Relaxed structures: Zr4CO

One point defect at a time was put into Zr4CO: Zr vacancy (next to 1 C and 2 O); C interstitial. The perfect cell has 24 atoms. Its lattice was held, and the atoms relaxed.

A neutral Zr vacancy (next to 1 C and 2 O) in Zr4CO (P2/m), 24-atom cell, relaxed in r2SCAN (VASP):
23
Lattice="-5.2556 0 -5.6962 5.3521 0 -5.6968 -5.3038 -6.6285 0.0003" pbc="T T T"
C 0.134 0 -11.321
Zr -3.93 -4.918 -10.424
Zr -1.285 -3.312 -9.574
Zr -1.173 0 -9.492
O -5.306 -4.843 -8.595
O -0.002 -1.786 -8.595
Zr -3.952 -3.29 -7.61
Zr -6.5 -5.006 -6.679
Zr -1.196 -1.622 -6.679
Zr -1.2 -4.968 -6.614
C -5.236 -3.356 -5.729
C 0.068 -3.273 -5.729
C -0.014 0 -5.599
Zr -3.982 -5.008 -4.723
Zr -3.978 -1.71 -4.727
Zr 1.322 -1.62 -4.724
Zr -1.333 -3.317 -3.878
Zr -1.26 0 -3.817
O -5.239 -4.956 -2.86
O 0.065 -1.672 -2.86
Zr -4 -3.338 -1.913
Zr 1.363 0 -1.796
Zr -1.249 -1.66 -0.918

A neutral Zr vacancy (next to 1 C and 2 O) in Zr4CO (P2/m), 24-atom cell, relaxed in PBEsol (VASP):
23
Lattice="-5.1456 0 -5.5734 5.3566 0 -5.6815 -5.2511 -6.5931 0.054" pbc="T T T"
C 0.24 0 -11.184
Zr -3.79 -4.906 -10.227
Zr -1.151 -3.304 -9.462
Zr -1.035 0 -9.359
O 0.097 -1.76 -8.482
O -5.154 -4.834 -8.428
Zr -3.851 -3.28 -7.452
Zr -1.123 -1.62 -6.601
Zr -6.374 -4.973 -6.547
Zr -1.134 -4.946 -6.546
C 0.122 -3.267 -5.653
C -5.129 -3.326 -5.599
C 0.065 0 -5.567
Zr 1.361 -1.61 -4.669
Zr -3.89 -4.983 -4.615
Zr -3.895 -1.687 -4.599
Zr -1.256 -3.289 -3.835
Zr -1.195 0 -3.778
O -5.17 -4.931 -2.773
O 0.082 -1.662 -2.827
Zr -3.957 -3.313 -1.825
Zr 1.333 0 -1.777
Zr -1.239 -1.647 -0.918

A neutral C interstitial in Zr4CO (P2/m), 24-atom cell, relaxed in r2SCAN (VASP):
{"group": "C2/m", "cell": {"a": 10.608, "b": 13.257, "c": 7.75, "beta": 132.69}, "sites": [["C", "2d", 0, 0.5, 0.5], ["C", "4g", 0, 0.124, 0], ["C", "4g", 0, 0.3728, 0], ["O", "4f", 0.25, 0.25, 0.5], ["O", "4i", 0.2372, 0, 0.5022], ["Zr", "4i", 0.0353, 0.5, 0.8303], ["Zr", "4i", 0.0367, 0, 0.8306], ["Zr", "8j", 0.0392, 0.2482, 0.8347], ["Zr", "8j", 0.2095, 0.3762, 0.6661], ["Zr", "8j", 0.2125, 0.1249, 0.6788]]}

A neutral C interstitial in Zr4CO (P2/m), 24-atom cell, relaxed in PBEsol (VASP):
{"group": "C2/m", "cell": {"a": 10.503, "b": 13.186, "c": 7.585, "beta": 132.12}, "sites": [["C", "2d", 0, 0.5, 0.5], ["C", "4g", 0, 0.1241, 0], ["C", "4g", 0, 0.3721, 0], ["O", "4f", 0.25, 0.25, 0.5], ["O", "4i", 0.2377, 0, 0.5029], ["Zr", "4i", 0.0333, 0.5, 0.8281], ["Zr", "4i", 0.0356, 0, 0.828], ["Zr", "8j", 0.037, 0.2483, 0.8303], ["Zr", "8j", 0.2117, 0.3769, 0.6681], ["Zr", "8j", 0.2157, 0.1255, 0.681]]}
